Relaxed structures: HfSiO4

In HfSiO4 at 1.5 GPa, every Hf atom was replaced by Ti, Ge, Zr or W. Each began in the structure of HfSiO4, and the atoms and the lattice relaxed at 1.5 GPa within its symmetry.

HfSiO4 (F-43m), at 1.5 GPa, relaxed in PBEsol (Quantum ESPRESSO) (doubtful):
{"group": "F-43m", "cell": {"a": 8.146}, "sites": [["Hf", "4b", 0, 0, 0.5], ["O", "16e", 0.1355, 0.1355, 0.6355], ["Si", "4d", 0.25, 0.25, 0.75]]}

WSiO4 (F-43m), at 1.5 GPa, relaxed in PBEsol (Quantum ESPRESSO) (doubtful):
{"group": "F-43m", "cell": {"a": 8.049}, "sites": [["O", "16e", 0.1344, 0.1344, 0.6344], ["Si", "4d", 0.25, 0.25, 0.75], ["W", "4b", 0, 0, 0.5]]}
